Relaxed structures: Ni4CuSn

Films of Ni4CuSn were cut with (100) or (110) faces. Each has the bulk's composition, and bare surfaces. Indices refer to the conventional cell of the ordered crystal (C2/m). The in-plane lattice was held at the bulk's, and all atoms relaxed.

Ni4CuSn (C2/m), relaxed in r2SCAN (VASP):
{"group": "C2/m", "cell": {"a": 8.1, "b": 3.601, "c": 5.236, "beta": 108.39}, "sites": [["Cu", "2a", 0, 0, 0], ["Ni", "4i", 0.165, 0.5, 0.3188], ["Ni", "4i", 0.1729, 0.5, 0.8475], ["Sn", "2c", 0, 0, 0.5]]}

The (100) surface of Ni4CuSn (C2/m), 11.5 Å film, relaxed in r2SCAN (VASP):
18
Lattice="3.6012 0 0 0 5.2363 0 0 0 23.3113" pbc="T T F"
Ni 0 2.762 6.699
Ni 0 5.152 6.664
Sn 1.801 1.333 7.693
Cu 1.801 3.956 7.871
Ni 0 5.22 9.107
Ni 0 2.703 9.156
Ni 1.801 1.421 10.342
Ni 1.801 3.911 10.357
Sn 0 0.061 11.656
Cu 0 2.679 11.656
Ni 1.801 1.447 12.954
Ni 1.801 3.937 12.969
Ni 0 0.138 14.204
Ni 0 2.655 14.155
Cu 1.801 1.402 15.441
Sn 1.801 4.025 15.618
Ni 0 0.206 16.647
Ni 0 2.596 16.612

The (100) surface of Ni4CuSn (C2/m), 11.5 Å film, relaxed in PBEsol (VASP):
18
Lattice="3.5851 0 0 0 5.2169 0 0 0 23.3113" pbc="T T F"
Ni 0 2.749 6.706
Ni 0 5.139 6.675
Sn 1.793 1.331 7.711
Cu 1.793 3.944 7.878
Ni 0 5.203 9.117
Ni 0 2.693 9.164
Ni 1.793 1.415 10.348
Ni 1.793 3.899 10.358
Sn 0 0.061 11.656
Cu 0 2.669 11.656
Ni 1.793 1.439 12.953
Ni 1.793 3.923 12.963
Ni 0 2.645 14.147
Ni 0 0.135 14.195
Cu 1.793 1.395 15.434
Sn 1.793 4.007 15.6
Ni 0 0.199 16.637
Ni 0 2.589 16.605

The (110) surface of Ni4CuSn (C2/m), 13.0 Å film, relaxed in r2SCAN (VASP):
24
Lattice="5.2363 0.0003 0 -1.2784 4.2437 0 0 0 24.9165" pbc="T T F"
Ni 1.194 0.288 6.675
Ni 4.001 0.424 6.691
Sn 1.38 2.648 7.334
Cu 3.959 2.681 7.653
Ni -0.033 0.766 8.695
Ni 2.685 0.786 8.683
Ni 0.025 3.109 9.709
Ni 2.69 3.155 9.739
Sn 1.345 1.202 10.849
Cu 3.956 1.203 10.83
Ni 1.444 3.531 11.917
Ni 3.923 3.466 11.871
Ni -0.044 1.576 13
Ni 2.714 1.642 13.045
Sn 0.055 3.906 14.067
Cu 2.681 3.905 14.087
Ni 1.376 1.998 15.208
Ni 3.947 1.952 15.177
Ni -0.006 0.077 16.233
Ni 2.712 0.097 16.222
Cu 2.679 2.427 17.264
Sn 0.021 2.46 17.583
Ni 3.915 0.44 18.225
Ni 1.485 0.575 18.241

The (110) surface of Ni4CuSn (C2/m), 13.0 Å film, relaxed in PBEsol (VASP):
24
Lattice="5.2169 -0.0001 0 -1.2739 4.2293 0 0 0 24.9165" pbc="T T F"
Ni 1.198 0.275 6.694
Ni 3.98 0.411 6.711
Sn 1.372 2.625 7.369
Cu 3.942 2.662 7.668
Ni -0.035 0.753 8.707
Ni 2.676 0.772 8.699
Ni 0.022 3.092 9.722
Ni 2.68 3.135 9.753
Cu 3.941 1.191 10.837
Sn 1.339 1.192 10.855
Ni 1.436 3.515 11.919
Ni 3.91 3.451 11.875
Ni -0.041 1.575 12.998
Ni 2.702 1.638 13.041
Sn 0.056 3.898 14.062
Cu 2.671 3.898 14.079
Ni 1.373 1.998 15.194
Ni 3.932 1.954 15.163
Ni -0.007 0.089 16.217
Ni 2.704 0.108 16.209
Cu 2.67 2.428 17.248
Sn 0.023 2.465 17.548
Ni 3.906 0.45 18.206
Ni 1.471 0.585 18.223
